Relaxed structures from a DFT study of Li on Si's site in Si2ON2 (Cmc21)

They can include metastable forms and reference structures, such as a clean host or a free molecule. Learned potentials proposed many of the starting structures, and made any amorphous part.

A periodic cell (LiN32O16Si31, charge -3), relaxed in r2SCAN:
80
Lattice="8.8846 -5.5009 0 -8.8846 -5.5009 0 0 -5.5009 -9.712" pbc="T T T"
Si 2.932 -12.974 -9.709
Si -2.951 -12.917 -9.705
Si -1.584 -10.164 -9.697
Si 1.598 -10.216 -9.708
Li -7.401 -10.102 -9.709
Si -2.859 -7.366 -9.709
Si 2.788 -7.409 -9.705
O 4.486 -12.406 -9.578
Si 7.346 -10.089 -9.649
O -4.501 -12.524 -9.519
O 0.004 -9.878 -9.466
O -0.146 -15.062 -9.23
N -1.982 -11.68 -8.951
N 1.94 -11.729 -8.972
N 2.568 -9.011 -8.979
N -6.076 -8.919 -8.956
N 6.178 -8.947 -8.967
N 1.796 -6.354 -8.959
N 6.975 -11.666 -8.942
N -2.512 -8.908 -8.945
Si 1.556 -6.325 -7.351
Si 1.591 -11.877 -7.3
Si -1.563 -11.833 -7.291
Si -5.952 -9.104 -7.344
Si -2.861 -9.066 -7.259
Si 2.838 -9.087 -7.285
Si 5.956 -9.068 -7.281
Si -1.549 -6.293 -7.278
O 0 -12.17 -7.051
O -4.388 -9.417 -6.873
O 4.405 -9.382 -6.928
O -0.012 -6.593 -6.895
N -2.497 -13.06 -6.526
N 2.503 -13.106 -6.531
N 1.936 -10.354 -6.541
N -6.884 -10.342 -6.547
N -1.899 -10.309 -6.533
N 6.887 -10.302 -6.516
N -2.479 -7.55 -6.518
N 2.456 -7.59 -6.53
Si -1.539 -10.166 -4.853
Si -6.029 -7.471 -4.873
Si -2.868 -7.42 -4.85
Si 2.866 -7.449 -4.882
Si 6.019 -7.405 -4.851
Si -1.573 -4.661 -4.861
Si 1.598 -4.71 -4.899
Si 1.612 -10.21 -4.843
O 0.029 -9.849 -4.621
O -4.446 -7.137 -4.607
O 4.445 -7.079 -4.639
O 0.011 -4.376 -4.649
N 1.916 -11.756 -4.154
N -1.953 -11.66 -4.092
N -6.38 -8.979 -4.108
N 2.555 -8.955 -4.142
N -2.454 -8.919 -4.09
N 6.417 -8.908 -4.089
N -1.971 -6.161 -4.085
N 1.946 -6.209 -4.11
Si -2.848 -9.091 -2.412
Si 2.831 -9.129 -2.417
Si 1.598 -6.357 -2.431
Si -7.305 -6.309 -2.431
Si -1.578 -6.325 -2.414
Si 7.343 -6.319 -2.409
Si -2.874 -3.56 -2.416
Si 2.866 -3.587 -2.43
O 0.001 -12.247 -2.256
O -4.429 -9.417 -2.223
O 4.452 -9.384 -2.207
O -0.001 -6.637 -2.211
N 1.874 -10.318 -1.856
N -6.394 -7.598 -1.695
N -2.505 -7.565 -1.662
N 2.527 -7.57 -1.694
N 6.418 -7.567 -1.664
N -1.95 -4.812 -1.661
N 1.948 -4.839 -1.679
N -1.924 -10.317 -1.649

A periodic cell (LiN32O16Si31, charge -1, atomic moments summing to 1.3 μB), relaxed in r2SCAN:
80
Lattice="8.8846 -5.5009 0 -8.8846 -5.5009 0 0 -5.5009 -9.712" pbc="T T T"
Si -2.908 -12.914 -9.702
Si -1.587 -10.168 -9.695
O 4.457 -12.465 -9.598
Si 7.293 -10.123 -9.643
O -4.477 -12.515 -9.488
O -0.005 -9.852 -9.462
O -0.169 -15.22 -9.165
N -6.941 -11.774 -8.954
N 1.93 -11.719 -8.98
N 2.517 -8.979 -8.975
N -2.524 -8.924 -8.95
N 6.194 -8.937 -8.964
N -1.961 -11.682 -8.948
N 6.896 -11.68 -8.947
N -6.181 -8.906 -8.943
Si 1.579 -11.873 -7.306
Si -1.563 -11.837 -7.281
Si -5.954 -9.086 -7.323
Si -2.856 -9.074 -7.262
Si 2.84 -9.089 -7.28
Si 5.966 -9.071 -7.277
Si -1.574 -6.3 -7.304
Si 1.569 -6.305 -7.281
O 0.002 -12.177 -7.043
O 4.402 -9.393 -6.963
O -0.002 -6.641 -7.048
O -4.398 -9.424 -6.913
N -2.505 -13.063 -6.523
N 2.511 -13.09 -6.534
N -6.886 -10.328 -6.536
N -1.903 -10.315 -6.525
N 1.921 -10.343 -6.55
N 6.9 -10.312 -6.523
N -2.469 -7.562 -6.52
N 2.473 -7.578 -6.528
Si 1.588 -10.204 -4.869
Si -6.006 -7.451 -4.881
Si -2.857 -7.422 -4.854
Si 2.87 -7.43 -4.87
Si -1.573 -4.669 -4.867
Si 1.587 -4.686 -4.882
Si -1.553 -10.169 -4.847
Si 6.022 -7.413 -4.848
O 0.022 -9.855 -4.59
O -4.435 -7.116 -4.604
O 4.444 -7.1 -4.614
O 0.008 -4.361 -4.648
N 1.924 -11.737 -4.152
N -1.948 -11.67 -4.087
N -6.378 -8.955 -4.11
N -2.471 -8.924 -4.087
N 2.52 -8.949 -4.13
N 6.411 -8.921 -4.095
N -1.949 -6.171 -4.092
N 1.939 -6.195 -4.113
Si 2.908 -9.066 -2.451
Si -7.299 -6.36 -2.467
Si -2.856 -9.082 -2.412
Si -1.578 -6.328 -2.419
Si 1.573 -6.348 -2.438
Si 7.321 -6.304 -2.405
Si -2.836 -3.567 -2.422
Si 2.875 -3.608 -2.444
O 0.013 -12.144 -2.209
O -4.436 -9.413 -2.195
O 4.475 -9.39 -2.19
O -0.005 -6.656 -2.195
N 2.001 -10.349 -1.809
N -6.388 -7.595 -1.69
N -2.518 -7.558 -1.665
N 2.509 -7.572 -1.702
N 6.431 -7.574 -1.666
N -1.936 -4.818 -1.66
N 1.935 -4.832 -1.682
N -1.939 -10.309 -1.643
Li 1.428 -10.045 -0.015
Si 2.905 -7.458 -0.007
Si 1.566 -4.713 -0.004
Si 2.877 -1.97 -0.019
Si -2.881 -1.898 -0.005

A periodic cell (LiN32O16Si31, charge +1), relaxed in r2SCAN:
80
Lattice="8.8846 -5.5009 0 -8.8846 -5.5009 0 0 -5.5009 -9.712" pbc="T T T"
Si -3.016 -12.926 -9.686
Si 1.603 -10.307 -9.664
Si -1.535 -10.21 -9.7
O -0.139 -14.975 -9.521
O 4.51 -12.639 -9.469
O -4.569 -12.505 -9.394
O 0.044 -9.983 -9.378
Si 2.755 -7.517 -9.447
N -6.228 -9.134 -9.16
N 1.89 -11.904 -8.966
N -1.953 -11.739 -8.971
N 6.98 -11.643 -8.991
N -2.407 -8.929 -8.972
N 6.179 -8.948 -8.954
N 2.589 -9.161 -8.868
Si 1.698 -6.566 -7.429
Si 1.54 -11.989 -7.253
Si -1.621 -11.871 -7.273
Si -5.982 -9.237 -7.324
Si -2.796 -9.07 -7.306
Si 5.989 -9.133 -7.265
Si -1.485 -6.327 -7.344
O -4.389 -9.385 -7.159
Si 2.911 -9.286 -7.181
O 0.089 -6.719 -7.24
O -0.046 -12.251 -7.078
O 4.471 -9.569 -6.869
N -6.803 -10.532 -6.609
N 7.011 -10.337 -6.557
N -2.557 -13.095 -6.522
N -1.937 -10.345 -6.529
N -6.453 -7.758 -6.527
N 2.491 -7.774 -6.469
N -2.405 -7.574 -6.547
N 1.97 -10.528 -6.449
Si -2.841 -7.432 -4.888
Si 1.627 -4.779 -4.921
Si -1.521 -4.704 -4.886
Si 1.577 -10.293 -4.783
Si -1.578 -10.191 -4.848
Si -6.013 -7.513 -4.829
Si 2.87 -7.527 -4.832
Si 6.021 -7.455 -4.837
O -4.438 -7.143 -4.707
O 0.065 -4.421 -4.703
O 0.012 -9.921 -4.594
O 4.436 -7.199 -4.545
N -1.953 -11.696 -4.094
N -6.407 -9.008 -4.065
N 6.475 -8.955 -4.105
N -2.504 -8.937 -4.103
N 1.93 -6.273 -4.11
N -1.918 -6.202 -4.095
N 2.503 -9.036 -4.044
N 2.01 -11.751 -3.943
Si -2.934 -9.059 -2.43
Si 3.015 -9.052 -2.433
Si -1.584 -6.359 -2.417
Si 1.562 -6.369 -2.447
Si 7.298 -6.253 -2.412
Si -2.741 -3.576 -2.432
Si 2.788 -3.593 -2.355
Si -7.289 -6.343 -2.255
O 4.559 -9.396 -2.17
O -4.512 -9.313 -2.164
O 0.008 -11.885 -2.104
O -0.002 -6.767 -2.083
N -2.067 -10.3 -1.668
N 2.548 -7.579 -1.707
N 6.478 -7.574 -1.678
N -1.846 -4.827 -1.671
N -2.567 -7.546 -1.649
N 1.926 -4.896 -1.637
N -6.55 -7.641 -1.452
N 2.222 -10.289 -1.419
Li -0.017 -7.668 -0.094
Si 2.979 -7.463 -0.072
N -6.682 -4.69 -0.104
Si 7.298 -4.574 -0.005
Si -2.769 -1.911 -0.011

A periodic cell (LiN32O16Si31, charge +3), relaxed in r2SCAN:
80
Lattice="8.8846 -5.5009 0 -8.8846 -5.5009 0 0 -5.5009 -9.712" pbc="T T T"
Si -1.501 -10.158 -9.66
Si 7.273 -10.124 -9.661
Si -2.816 -7.434 -9.692
Si -2.798 -12.88 -9.623
O -0.127 -15.121 -9.541
O 4.458 -12.68 -9.486
O -4.429 -12.524 -9.52
O 0.087 -9.868 -9.408
N -6.267 -9.171 -9.162
N 1.875 -11.883 -9.004
N 2.713 -9.169 -9.011
N -1.89 -11.658 -8.887
N 6.878 -11.651 -8.925
N -2.427 -8.925 -8.917
N 6.234 -8.923 -8.905
Si 1.538 -11.931 -7.291
Si -6.015 -9.2 -7.337
Si 2.938 -9.233 -7.285
Si -2.858 -9.095 -7.262
Si -1.638 -6.341 -7.288
Si -1.578 -11.824 -7.199
Si 6.024 -9.088 -7.217
O -0.031 -6.812 -7.22
O -4.449 -9.468 -7.133
O -0.015 -12.188 -6.969
Si 1.471 -6.482 -6.976
O 4.474 -9.469 -6.874
N 2.459 -13.196 -6.566
N 2.523 -7.691 -6.551
N 1.927 -4.924 -6.585
N -2.507 -13.072 -6.478
N 1.954 -10.428 -6.526
N -1.969 -10.318 -6.457
N 7.001 -10.333 -6.506
N -2.519 -7.585 -6.484
Si 2.936 -7.529 -4.851
Si -6.033 -7.438 -4.868
Si 1.584 -4.725 -4.884
Si -1.614 -10.158 -4.785
Si 1.529 -10.245 -4.838
Si -2.908 -7.418 -4.82
Si 6.058 -7.436 -4.802
Si -1.55 -4.693 -4.833
O -0.021 -9.816 -4.582
O -4.483 -7.065 -4.615
O 0.042 -4.405 -4.584
O 4.464 -7.158 -4.542
N -6.324 -9.013 -4.155
N 1.931 -6.275 -4.187
N 2.519 -9.027 -4.087
N 6.463 -8.94 -4.067
N -1.945 -6.199 -4.066
N -1.939 -11.677 -4.046
N 1.92 -11.725 -3.996
N -2.618 -8.941 -4.014
Si 3.011 -9.098 -2.45
Si 1.563 -6.406 -2.515
Si 2.696 -3.62 -2.49
Si -1.566 -6.328 -2.404
Si 7.273 -6.263 -2.367
Si -2.747 -3.578 -2.397
Si -2.917 -9.029 -2.323
Si -7.328 -6.333 -2.279
O 4.55 -9.402 -2.162
O 0.012 -6.783 -2.177
O -0.017 -11.851 -2.052
O -4.603 -9.068 -1.77
N 2.462 -7.644 -1.715
N 1.935 -4.931 -1.72
N -2.164 -10.337 -1.599
N -6.565 -7.686 -1.614
N -2.437 -7.556 -1.587
N 6.471 -7.586 -1.634
N -1.835 -4.82 -1.632
N 2.239 -10.351 -1.407
Li 0.283 -8.163 -0.773
Si 3.449 -2.594 -0.405
Si 2.931 -7.488 -0.082
N -6.657 -4.766 -0.082
Si 1.597 -4.812 -0.013

A periodic cell (LiN32O16Si31, charge -2, atomic moments summing to 0.7 μB), relaxed in r2SCAN:
80
Lattice="8.8846 -5.5009 0 -8.8846 -5.5009 0 0 -5.5009 -9.712" pbc="T T T"
Si -2.928 -12.917 -9.708
Si -1.581 -10.167 -9.698
Si 2.816 -7.423 -9.709
O 4.477 -12.428 -9.589
Si 7.321 -10.119 -9.645
O -4.487 -12.538 -9.516
O 0.004 -9.868 -9.46
O -0.146 -15.179 -9.177
N -1.971 -11.682 -8.953
N 1.94 -11.722 -8.972
N 2.56 -9.001 -8.982
N -6.147 -8.899 -8.952
N -2.518 -8.918 -8.95
N 6.207 -8.944 -8.966
N 1.885 -6.285 -8.954
N 6.942 -11.678 -8.943
Si 1.59 -11.874 -7.298
Si -1.561 -11.831 -7.288
Si -5.959 -9.106 -7.331
Si -2.861 -9.071 -7.263
Si 2.839 -9.085 -7.289
Si 5.964 -9.063 -7.277
Si -1.568 -6.296 -7.282
Si 1.549 -6.313 -7.337
O 0.004 -12.172 -7.052
O -0.017 -6.605 -6.951
O -4.397 -9.426 -6.907
O 4.406 -9.374 -6.948
N -2.498 -13.056 -6.526
N 2.507 -13.102 -6.532
N -6.89 -10.338 -6.54
N -1.898 -10.307 -6.533
N 1.935 -10.348 -6.543
N 6.883 -10.306 -6.516
N -2.485 -7.556 -6.52
N 2.449 -7.583 -6.536
Si -1.545 -10.166 -4.852
Si 1.604 -10.209 -4.851
Si -6.022 -7.465 -4.872
Si -2.865 -7.421 -4.85
Si 2.861 -7.441 -4.881
Si 6.016 -7.406 -4.852
Si -1.575 -4.663 -4.862
Si 1.59 -4.702 -4.89
O 0.027 -9.86 -4.606
O -4.444 -7.133 -4.602
O 4.438 -7.091 -4.636
O 0.008 -4.369 -4.647
N 1.916 -11.75 -4.149
N -1.962 -11.659 -4.088
N -6.38 -8.973 -4.108
N 2.54 -8.953 -4.134
N -2.456 -8.92 -4.087
N 6.417 -8.908 -4.093
N -1.966 -6.163 -4.088
N 1.938 -6.206 -4.111
Si -2.849 -9.087 -2.412
Si 2.863 -9.11 -2.427
Si 1.589 -6.354 -2.434
Si -7.302 -6.323 -2.437
Si -1.574 -6.327 -2.418
Si 7.334 -6.312 -2.411
Si -2.853 -3.564 -2.422
Si 2.867 -3.596 -2.434
O 0.004 -12.201 -2.242
O -4.432 -9.409 -2.214
O 4.466 -9.38 -2.201
O 0 -6.655 -2.202
N 1.923 -10.326 -1.825
N -6.406 -7.602 -1.684
N -2.503 -7.565 -1.664
N 2.531 -7.567 -1.701
N 6.429 -7.572 -1.665
N -1.936 -4.814 -1.663
N 1.94 -4.836 -1.681
N -1.93 -10.315 -1.641
Li 1.469 -10.067 -0.004
Si 2.924 -7.45 -0.01
Si 1.589 -4.708 0
Si -2.867 -1.886 -0.003

A periodic cell (LiN32O16Si31, atomic moments summing to 2 μB), relaxed in r2SCAN:
80
Lattice="8.8846 -5.5009 0 -8.8846 -5.5009 0 0 -5.5009 -9.712" pbc="T T T"
Si -2.9 -12.911 -9.701
Si -1.58 -10.172 -9.701
O 4.462 -12.561 -9.551
Si 7.327 -10.113 -9.648
O -4.477 -12.541 -9.478
O -0.002 -9.855 -9.464
O -0.105 -15.24 -9.183
N -2.636 -14.426 -8.957
N 1.921 -11.721 -8.976
N 2.526 -8.997 -8.979
N -2.493 -8.917 -8.952
N 2.688 -14.39 -8.933
N -1.966 -11.674 -8.945
N 6.906 -11.662 -8.947
N 1.969 -6.287 -8.938
Si 1.568 -11.856 -7.291
Si -1.573 -11.83 -7.277
Si -2.841 -9.068 -7.275
Si 2.851 -9.091 -7.285
Si 5.979 -9.064 -7.274
Si -1.584 -6.297 -7.294
Si 1.554 -6.327 -7.282
Si -5.981 -9.086 -7.249
O -0.012 -6.653 -7.051
O -0.003 -12.169 -7.044
O -4.413 -9.427 -7.028
O 4.413 -9.395 -6.983
N -2.508 -13.056 -6.517
N 2.498 -13.085 -6.526
N -6.917 -10.33 -6.534
N -1.918 -10.31 -6.52
N 1.926 -10.338 -6.548
N 6.907 -10.306 -6.52
N -2.49 -7.558 -6.523
N 2.478 -7.578 -6.534
Si 1.581 -10.198 -4.87
Si -6.012 -7.447 -4.867
Si -2.865 -7.417 -4.851
Si 2.873 -7.425 -4.877
Si -1.586 -4.663 -4.859
Si 1.564 -4.686 -4.867
Si -1.558 -10.16 -4.843
Si 6.018 -7.405 -4.844
O 0.019 -9.845 -4.59
O -4.445 -7.111 -4.607
O 4.439 -7.088 -4.606
O -0.005 -4.35 -4.629
N 1.905 -11.739 -4.159
N -1.949 -11.662 -4.085
N -6.377 -8.961 -4.114
N -2.482 -8.92 -4.086
N 2.525 -8.945 -4.137
N 6.395 -8.916 -4.091
N -1.958 -6.167 -4.093
N 1.93 -6.199 -4.119
Si 2.917 -9.061 -2.475
Si -7.309 -6.381 -2.481
Si 1.551 -6.346 -2.452
Si -2.855 -9.076 -2.408
Si -1.59 -6.324 -2.421
Si 7.319 -6.291 -2.409
Si -2.836 -3.562 -2.419
Si 2.884 -3.618 -2.448
O 0.01 -12.125 -2.191
O -4.432 -9.424 -2.187
O 4.469 -9.381 -2.161
O -0.017 -6.662 -2.192
N 2.039 -10.371 -1.815
N -6.391 -7.602 -1.695
N -2.525 -7.551 -1.664
N 2.486 -7.582 -1.7
N 6.426 -7.56 -1.669
N -1.936 -4.812 -1.663
N 1.939 -4.843 -1.686
N -1.923 -10.295 -1.641
Si 2.898 -7.392 -0.037
Si 1.56 -4.705 -0.013
Li -7.404 -4.625 -0.04
Si 2.877 -1.988 -0.021
Si -2.844 -1.902 -0.004

A periodic cell (LiN32O16Si31, charge +2, atomic moments summing to 0.5 μB), relaxed in r2SCAN:
80
Lattice="8.8846 -5.5009 0 -8.8846 -5.5009 0 0 -5.5009 -9.712" pbc="T T T"
Si -1.496 -10.167 -9.666
Si 7.296 -10.112 -9.665
Si -2.783 -7.422 -9.678
Si -2.828 -12.898 -9.634
O -0.135 -15.021 -9.545
O 4.491 -12.65 -9.452
O -4.446 -12.517 -9.52
O 0.092 -9.895 -9.399
N -6.242 -9.16 -9.185
N 1.857 -11.916 -9.021
N 2.713 -9.191 -9.004
N -1.865 -11.695 -8.91
N 6.958 -11.659 -8.921
N -2.41 -8.931 -8.92
N 6.219 -8.934 -8.909
Si 1.549 -11.947 -7.289
Si -6.011 -9.227 -7.343
Si 2.925 -9.218 -7.262
Si -2.847 -9.088 -7.264
Si 1.55 -6.495 -7.339
Si -1.57 -6.345 -7.258
Si -1.584 -11.843 -7.203
O -4.431 -9.457 -7.155
Si 6.004 -9.108 -7.219
O -0.017 -12.222 -7.003
O -0.019 -6.763 -7.01
O 4.465 -9.513 -6.885
N -6.915 -10.457 -6.613
N -6.412 -7.704 -6.576
N -2.527 -13.08 -6.486
N 1.945 -10.446 -6.532
N -1.965 -10.33 -6.469
N 6.979 -10.332 -6.501
N 2.504 -7.713 -6.549
N -2.519 -7.584 -6.488
Si -6.034 -7.47 -4.873
Si 2.877 -7.527 -4.887
Si 1.582 -4.786 -4.942
Si 1.53 -10.257 -4.845
Si -1.621 -10.172 -4.79
Si -2.902 -7.421 -4.823
Si 6.02 -7.447 -4.806
Si -1.538 -4.696 -4.839
O -0.028 -9.858 -4.585
O 4.429 -7.189 -4.555
O -4.483 -7.084 -4.612
O 0.048 -4.403 -4.614
N -6.339 -9.04 -4.171
N 1.92 -6.286 -4.159
N 2.504 -9.037 -4.094
N 6.468 -8.942 -4.067
N -1.933 -6.206 -4.061
N -1.973 -11.684 -4.047
N 1.919 -11.743 -4.009
N -2.612 -8.948 -4.019
Si 3.02 -9.081 -2.473
Si 1.577 -6.415 -2.5
Si 2.701 -3.63 -2.505
Si -1.545 -6.342 -2.4
Si 7.263 -6.264 -2.371
Si -2.745 -3.584 -2.398
Si -2.931 -9.033 -2.327
Si -7.331 -6.322 -2.296
O -4.328 -3.926 -2.175
O -0.023 -11.846 -2.071
O 0.027 -6.779 -2.1
O -4.607 -9.068 -1.805
N 2.56 -7.605 -1.739
N 1.937 -4.926 -1.711
N -2.168 -10.34 -1.596
N -6.578 -7.684 -1.628
N -2.452 -7.555 -1.593
N 6.472 -7.59 -1.63
N -1.829 -4.826 -1.634
N 2.228 -10.322 -1.443
Si 3.377 -2.556 -0.369
Li 0.097 -7.752 -0.212
Si 2.973 -7.491 -0.097
N -6.676 -4.732 -0.121
Si 1.608 -4.824 -0.015

A periodic cell (LiN64O32Si63, charge -3), relaxed in r2SCAN:
160
Lattice="-8.8846 0 9.712 8.8846 0 9.712 -8.8846 11.0019 0" pbc="T T T"
N -6.299 7.482 0.726
Si -2.931 1.92 2.42
Si -1.576 4.661 2.42
Si -6.019 7.43 2.414
Si -10.444 10.201 2.42
Si -7.329 10.178 2.358
O -4.442 7.1 2.708
O -8.903 9.89 2.788
N -2.002 0.689 3.188
N 1.984 0.662 3.171
N -2.515 3.432 3.174
N -6.94 6.176 3.176
N -6.422 8.907 3.197
Si -1.58 0.835 4.841
Si 1.579 0.808 4.812
Si -6.011 3.567 4.848
Si -2.873 3.582 4.849
Si -11.761 9.086 4.845
Si -6.036 9.065 4.842
Si -7.31 6.316 4.851
Si -1.57 6.331 4.85
O -0.002 1.135 5.081
O -4.439 3.94 5.077
O -8.886 6.647 5.096
O -4.457 9.383 5.111
N 2.485 2.045 5.619
N -6.342 2.062 5.565
N -2.488 2.083 5.611
N -6.947 4.809 5.601
N -1.942 4.823 5.607
N -6.393 7.556 5.617
N -2.493 7.573 5.613
N -10.849 10.331 5.615
N -6.949 10.309 5.615
Si -6.067 1.876 7.298
Si -2.891 1.931 7.282
Si 2.864 1.903 7.281
Si -7.297 4.644 7.288
Si -1.571 4.675 7.28
Si 1.576 4.661 7.277
Si -11.759 7.423 7.283
Si -6.026 7.41 7.286
Si -2.872 7.433 7.289
Si -10.475 10.182 7.286
Si -7.322 10.167 7.278
Si -1.556 10.18 7.303
O -4.447 1.624 7.504
O 4.439 1.588 7.522
O 0.001 4.349 7.521
O -8.889 4.356 7.507
O -4.447 7.096 7.522
O -8.899 9.855 7.529
N -7.028 0.688 7.847
N -1.957 0.688 8.044
N 1.933 0.669 8.048
N -6.352 3.442 8.018
N -2.464 3.426 8.04
N 2.477 3.406 8.039
N -10.832 6.183 8.041
N -6.959 6.179 8.031
N -1.941 6.187 8.038
N 1.954 6.159 8.028
N -11.385 8.93 8.041
N -6.399 8.925 8.039
N -2.525 8.943 8.04
Si -1.61 0.843 9.722
Si 1.555 0.818 9.72
Li -7.405 0.904 9.717
Si -5.953 3.543 9.715
Si -2.879 3.618 9.703
Si 2.837 3.571 9.713
Si 5.953 3.573 9.716
Si -10.469 6.319 9.718
Si -7.317 6.293 9.71
Si -1.555 6.341 9.711
Si 1.591 6.318 9.705
Si -14.96 9.087 9.718
Si -11.788 9.081 9.712
Si -6.029 9.066 9.713
Si -2.87 9.099 9.719
Si 7.334 0.9 9.769
O -4.399 4.123 9.841
O 4.389 3.991 9.929
O 0.017 6.678 9.938
O -13.347 9.382 9.933
O -0.023 1.153 9.961
O -8.894 6.639 9.958
O -4.458 9.387 9.961
O -9.045 1.412 10.209
N 6.156 2.041 10.443
N -6.091 2.11 10.481
N -2.54 2.092 10.478
N 2.495 2.053 10.473
N -10.858 4.809 10.466
N -6.935 4.803 10.456
N -1.895 4.822 10.467
N 1.873 4.782 10.455
N -11.384 7.572 10.473
N -6.399 7.553 10.454
N -2.496 7.572 10.462
N -15.928 10.153 10.47
N -10.853 10.327 10.47
N -6.962 10.307 10.467
N -1.965 10.331 10.473
Si -5.971 1.905 12.089
Si -7.302 4.626 12.119
Si -1.571 4.68 12.146
Si 1.56 4.673 12.14
Si -11.764 7.427 12.146
Si -6.019 7.395 12.123
Si -2.868 7.436 12.134
Si -10.465 10.179 12.141
Si -7.323 10.158 12.148
Si -2.889 1.927 12.167
Si 2.834 1.912 12.161
O -0.008 4.349 12.424
O -8.891 4.363 12.385
O -4.439 7.085 12.365
O -8.897 9.81 12.363
O 4.394 1.597 12.468
O -4.411 1.59 12.571
N -1.91 0.695 12.891
N 1.902 0.67 12.895
N -6.401 3.409 12.916
N -2.498 3.447 12.904
N 2.487 3.439 12.882
N -10.829 6.183 12.89
N -6.938 6.155 12.881
N -1.945 6.192 12.896
N -11.392 8.94 12.902
N -6.381 8.907 12.868
N -2.505 8.942 12.888
Si -1.561 0.831 14.577
Si 1.583 0.803 14.606
Si -6.027 3.547 14.562
Si -2.881 3.576 14.578
Si -7.303 6.299 14.553
Si -1.575 6.331 14.57
Si -6.033 9.049 14.553
Si -11.764 9.089 14.578
O 0.004 1.159 14.815
O -4.453 3.891 14.833
O -8.878 6.64 14.8
O -4.454 9.381 14.795
N -2.491 2.073 15.332
N -6.947 4.794 15.321
N -1.961 4.827 15.329
N -6.366 7.526 15.301
N -2.491 7.579 15.323
N -6.998 10.244 15.262
N -10.85 10.333 15.332
Si -2.859 1.906 17.012
Si -1.579 4.666 17.004
Si -6.018 7.424 16.99
Si -7.326 10.194 16.999
O -4.439 7.072 17.217
O -8.902 9.741 17.181
N -6.388 8.91 17.727
N -1.938 0.679 17.771
N -2.525 3.437 17.754

A periodic cell (LiN64O32Si63, charge -1, atomic moments summing to 1.3 μB), relaxed in r2SCAN:
160
Lattice="-8.8846 0 9.712 8.8846 0 9.712 -8.8846 11.0019 0" pbc="T T T"
N -6.374 7.535 0.739
Si -2.928 1.922 2.428
Si -1.581 4.662 2.421
Si -6.031 7.429 2.431
Si -7.313 10.196 2.429
O -8.891 9.853 2.636
O -4.454 7.108 2.672
N -1.985 0.684 3.179
N 1.98 0.677 3.183
N -2.519 3.433 3.179
N -6.954 6.182 3.178
N -6.409 8.924 3.2
Si -1.581 0.83 4.838
Si 1.577 0.823 4.837
Si -6.026 3.578 4.842
Si -1.579 6.332 4.848
Si -11.757 9.085 4.846
Si -2.88 3.579 4.851
Si -7.323 6.322 4.855
Si -6.027 9.071 4.862
O -0.004 1.139 5.073
O -4.454 3.908 5.098
O -8.893 6.656 5.101
O -4.454 9.396 5.11
N -6.377 2.058 5.581
N -2.496 2.074 5.608
N 2.484 2.062 5.617
N -6.959 4.808 5.603
N -1.953 4.823 5.604
N -6.394 7.556 5.612
N -2.503 7.573 5.607
N -10.842 10.328 5.612
N -6.951 10.315 5.613
Si -5.992 1.937 7.262
Si -2.855 1.926 7.282
Si 2.853 1.916 7.283
Si -7.32 4.654 7.284
Si -1.578 4.679 7.276
Si 1.566 4.67 7.273
Si -11.75 7.424 7.283
Si -6.03 7.41 7.285
Si -2.882 7.428 7.281
Si -10.466 10.178 7.282
Si -7.324 10.171 7.281
Si -1.593 10.194 7.303
O -4.428 1.594 7.522
O 4.425 1.596 7.523
O -8.898 4.337 7.521
O -0.006 4.363 7.52
O -4.454 7.095 7.525
O -8.896 9.846 7.525
N -6.906 0.649 7.911
N -1.945 0.682 8.045
N 1.925 0.678 8.042
N -6.375 3.428 8.022
N -2.471 3.425 8.036
N 2.473 3.424 8.036
N -10.832 6.183 8.042
N -6.957 6.17 8.033
N -1.954 6.186 8.036
N 1.944 6.179 8.03
N -11.383 8.933 8.04
N -6.409 8.922 8.032
N -2.518 8.936 8.037
Si -1.595 0.845 9.723
Si 1.555 0.827 9.713
Li -7.455 0.971 9.724
Si -5.96 3.552 9.722
Si -2.87 3.605 9.703
Si 2.839 3.583 9.707
Si 5.949 3.585 9.716
Si -10.467 6.318 9.717
Si -7.32 6.295 9.711
Si -1.578 6.335 9.71
Si 1.555 6.318 9.7
Si -14.879 9.046 9.696
Si -11.746 9.083 9.712
Si -6.046 9.065 9.705
Si -2.901 9.083 9.711
Si 7.269 0.882 9.761
O -4.405 4.079 9.841
O 4.388 4.001 9.934
O -0.006 6.69 9.941
O -13.322 9.404 9.943
O -4.479 9.382 9.946
O -0.017 1.17 9.966
O -8.894 6.632 9.961
O -9.074 1.305 10.209
N 6.159 2.054 10.449
N -6.154 2.106 10.497
N -2.541 2.081 10.476
N 2.5 2.063 10.463
N -10.854 4.81 10.465
N -6.938 4.797 10.458
N -1.907 4.817 10.466
N 1.882 4.803 10.457
N -11.383 7.575 10.469
N -6.405 7.553 10.454
N -2.513 7.567 10.459
N -15.799 10.237 10.48
N -10.837 10.329 10.474
N -6.971 10.311 10.458
N -2.018 10.326 10.464
Si -5.965 1.923 12.119
Si 2.843 1.918 12.145
Si -7.312 4.639 12.126
Si -1.577 4.681 12.146
Si 1.55 4.674 12.139
Si -11.763 7.427 12.142
Si -6.02 7.402 12.121
Si -2.873 7.433 12.135
Si -10.46 10.177 12.147
Si -7.328 10.158 12.133
Si -1.581 10.196 12.109
Si -2.877 1.926 12.166
O -0.012 4.347 12.416
O -8.895 4.358 12.385
O -4.445 7.093 12.378
O -8.896 9.812 12.382
O -4.409 1.579 12.541
O 4.396 1.593 12.471
N -1.906 0.694 12.896
N 1.904 0.676 12.879
N -6.394 3.423 12.914
N -2.504 3.447 12.9
N 2.483 3.437 12.882
N -10.84 6.182 12.889
N -6.946 6.166 12.88
N -1.949 6.192 12.895
N -11.399 8.941 12.897
N -6.383 8.919 12.864
N -2.493 8.938 12.891
Si -7.318 6.312 14.549
Si -6.019 9.056 14.536
Si -1.571 0.834 14.58
Si 1.567 0.805 14.562
Si -6.023 3.566 14.568
Si -2.881 3.58 14.575
Si -1.58 6.33 14.569
Si -11.764 9.087 14.574
O 0.003 1.152 14.845
O -4.452 3.9 14.832
O -8.888 6.652 14.804
O -4.452 9.399 14.799
N -2.499 2.074 15.33
N -6.949 4.813 15.319
N -1.957 4.824 15.327
N -6.378 7.547 15.301
N -2.501 7.576 15.322
N -10.844 10.329 15.331
N -6.991 10.261 15.264
Si -2.881 1.922 17.007
Si -1.586 4.667 17.002
Si -6.01 7.408 16.972
Si -7.33 10.136 16.956
O -4.44 7.096 17.235
O -8.9 9.849 17.222
N -6.384 8.922 17.732
N -1.965 0.69 17.766
N -2.535 3.444 17.755
